Relaxed structures: Pd2InS3

In Pd2InS3, one In atom in 6 was replaced by Sn or Pb. All runs used one cell of 36 atoms, in which the atoms and the lattice relaxed.

Pd2InS3 (P-3m1), relaxed in r2SCAN+rVV10:
{"group": "P-3m1", "cell": {"a": 7.144, "c": 5.052}, "sites": [["In", "2d", "1/3", "2/3", 0.614], ["Pd", "1a", 0, 0, 0], ["Pd", "3e", 0, 0.5, 0], ["S", "6i", 0.1734, 0.3468, 0.2433]]}

Sn substituting for In in Pd2InS3 (P-3m1), 1 in 6, relaxed in r2SCAN:
{"group": "R3", "cell": {"a": 12.494, "c": 15.224}, "sites": [["In", "3a", 0, 0, 0.2032], ["In", "3a", 0, 0, 0.8685], ["In", "9b", 0, 0.6697, 0.1298], ["Pd", "9b", 0.0005, 0.3359, 0.3325], ["Pd", "9b", 0.0034, 0.8348, 0.9989], ["Pd", "9b", 0.1645, 0.6688, 0.3317], ["Pd", "9b", 0.1651, 0.1637, 0.3366], ["S", "9b", 0.0012, 0.1583, 0.419], ["S", "9b", 0.0023, 0.1607, 0.7429], ["S", "9b", 0.006, 0.5092, 0.922], ["S", "9b", 0.154, 0.8184, 0.5839], ["S", "9b", 0.1611, 0.0034, 0.078], ["S", "9b", 0.1647, 0.8276, 0.9222], ["Sn", "3a", 0, 0, 0.5359]]}

Sn substituting for In in Pd2InS3 (P-3m1), 1 in 6, relaxed in PBEsol:
{"group": "R3", "cell": {"a": 12.358, "c": 15.0}, "sites": [["In", "3a", 0, 0, 0.2057], ["In", "3a", 0, 0, 0.8708], ["In", "9b", 0, 0.6685, 0.1282], ["Pd", "9b", 0.0013, 0.3333, 0.6664], ["Pd", "9b", 0.0015, 0.8345, 0.9996], ["Pd", "9b", 0.1646, 0.6674, 0.3319], ["Pd", "9b", 0.166, 0.1652, 0.3351], ["S", "9b", 0.0007, 0.1608, 0.4169], ["S", "9b", 0.0009, 0.161, 0.7444], ["S", "9b", 0.0037, 0.5072, 0.9202], ["S", "9b", 0.1594, 0.8238, 0.5845], ["S", "9b", 0.1614, 0.0015, 0.0801], ["S", "9b", 0.1632, 0.8283, 0.9207], ["Sn", "3a", 0, 0, 0.5394]]}

Sn substituting for In in Pd2InS3 (P-3m1), 1 in 6, relaxed in r2SCAN+rVV10:
{"group": "R3", "cell": {"a": 12.418, "c": 15.089}, "sites": [["In", "3a", 0, 0, 0.2045], ["In", "3a", 0, 0, 0.8696], ["In", "9b", 0.0027, 0.6667, 0.7954], ["Pd", "9b", 0.0004, 0.3356, 0.3326], ["Pd", "9b", 0.0028, 0.8349, 0.9991], ["Pd", "9b", 0.1644, 0.6682, 0.3318], ["Pd", "9b", 0.1654, 0.1641, 0.336], ["S", "9b", 0.0011, 0.1593, 0.4195], ["S", "9b", 0.0018, 0.1609, 0.7448], ["S", "9b", 0.0053, 0.5087, 0.9201], ["S", "9b", 0.1558, 0.82, 0.5829], ["S", "9b", 0.1612, 0.0028, 0.08], ["S", "9b", 0.1642, 0.8279, 0.9204], ["Sn", "3a", 0, 0, 0.5376]]}

Sn substituting for In in Pd2InS3 (P-3m1), 1 in 6, relaxed in HSE06 (doubtful: the cells may differ in a second way, such as a distortion that only some of them made, so their differences needn't come from the stated change):
{"group": "R3", "cell": {"a": 12.514, "c": 15.381}, "sites": [["In", "3a", 0, 0, 0.4677], ["In", "3a", 0, 0, 0.8034], ["In", "9b", 0.0124, 0.6695, 0.2025], ["Pd", "9b", 0.0017, 0.8413, 0.322], ["Pd", "9b", 0.0032, 0.334, 0.6709], ["Pd", "9b", 0.0073, 0.8309, 0.0028], ["Pd", "9b", 0.1674, 0.6754, 0.3382], ["S", "9b", 0.0008, 0.529, 0.4197], ["S", "9b", 0.0082, 0.1656, 0.5988], ["S", "9b", 0.0136, 0.5079, 0.0723], ["S", "9b", 0.155, 0.0013, 0.2382], ["S", "9b", 0.1646, 0.0072, 0.9299], ["S", "9b", 0.1697, 0.8218, 0.0713], ["Sn", "3a", 0, 0, 0.129]]}

Pb substituting for In in Pd2InS3 (P-3m1), 1 in 6, relaxed in r2SCAN:
{"group": "R3", "cell": {"a": 12.478, "c": 15.433}, "sites": [["In", "3a", 0, 0, 0.4637], ["In", "3a", 0, 0, 0.7969], ["In", "9b", 0.0028, 0.6694, 0.2019], ["Pb", "3a", 0, 0, 0.1279], ["Pd", "9b", 0.0004, 0.3352, 0.3337], ["Pd", "9b", 0.1632, 0.6667, 0.663], ["Pd", "9b", 0.1653, 0.6669, 0.0025], ["Pd", "9b", 0.1662, 0.1662, 0.6666], ["S", "9b", 0, 0.159, 0.9195], ["S", "9b", 0.0003, 0.1606, 0.2589], ["S", "9b", 0.0024, 0.5076, 0.7455], ["S", "9b", 0.1591, 0.8255, 0.7445], ["S", "9b", 0.1593, 0.0002, 0.5875], ["S", "9b", 0.1599, 0.8248, 0.4137]]}

Pb substituting for In in Pd2InS3 (P-3m1), 1 in 6, relaxed in PBEsol:
{"group": "R3", "cell": {"a": 12.358, "c": 15.167}, "sites": [["In", "3a", 0, 0, 0.1279], ["In", "3a", 0, 0, 0.4618], ["In", "9b", 0.0032, 0.6696, 0.8706], ["Pb", "3a", 0, 0, 0.7921], ["Pd", "9b", 0.0001, 0.8293, 0.6638], ["Pd", "9b", 0.0003, 0.8321, 0.0018], ["Pd", "9b", 0.0005, 0.3353, 0.0005], ["Pd", "9b", 0.1662, 0.1657, 0.3331], ["S", "9b", 0.0003, 0.1606, 0.253], ["S", "9b", 0.0009, 0.5073, 0.0789], ["S", "9b", 0.001, 0.5057, 0.413], ["S", "9b", 0.1605, 0.0002, 0.5866], ["S", "9b", 0.162, 0.8269, 0.0806], ["S", "9b", 0.1624, 0.0001, 0.9241]]}

Pb substituting for In in Pd2InS3 (P-3m1), 1 in 6, relaxed in r2SCAN+rVV10:
{"group": "R3", "cell": {"a": 12.406, "c": 15.258}, "sites": [["In", "3a", 0, 0, 0.4624], ["In", "3a", 0, 0, 0.7957], ["In", "9b", 0.0001, 0.6637, 0.8699], ["Pb", "3a", 0, 0, 0.1263], ["Pd", "9b", 0.0001, 0.8295, 0.9965], ["Pd", "9b", 0.0005, 0.3354, 0.3338], ["Pd", "9b", 0.1654, 0.6667, 0.0021], ["Pd", "9b", 0.1663, 0.1662, 0.6666], ["S", "9b", 0.0002, 0.1615, 0.2569], ["S", "9b", 0.0019, 0.5069, 0.7472], ["S", "9b", 0.1592, 0.8259, 0.7464], ["S", "9b", 0.1595, 0, 0.9181], ["S", "9b", 0.1596, 0.0001, 0.5856], ["S", "9b", 0.1604, 0.8254, 0.4153]]}

Pb substituting for In in Pd2InS3 (P-3m1), 1 in 6, relaxed in HSE06 (doubtful: the cells may differ in a second way, such as a distortion that only some of them made, so their differences needn't come from the stated change):
{"group": "R3", "cell": {"a": 12.562, "c": 15.569}, "sites": [["In", "3a", 0, 0, 0.1356], ["In", "3a", 0, 0, 0.4586], ["In", "9b", 0.0199, 0.6718, 0.5333], ["Pb", "3a", 0, 0, 0.8047], ["Pd", "9b", 0.0012, 0.8424, 0.6488], ["Pd", "9b", 0.0026, 0.3347, 0.0034], ["Pd", "9b", 0.0102, 0.8327, 0.3392], ["Pd", "9b", 0.1658, 0.6783, 0.6753], ["S", "9b", 0.0111, 0.165, 0.9397], ["S", "9b", 0.0219, 0.5105, 0.4033], ["S", "9b", 0.1344, 0.8006, 0.0881], ["S", "9b", 0.1543, 0.0007, 0.5661], ["S", "9b", 0.1635, 0.01, 0.2691], ["S", "9b", 0.1749, 0.8211, 0.4009]]}
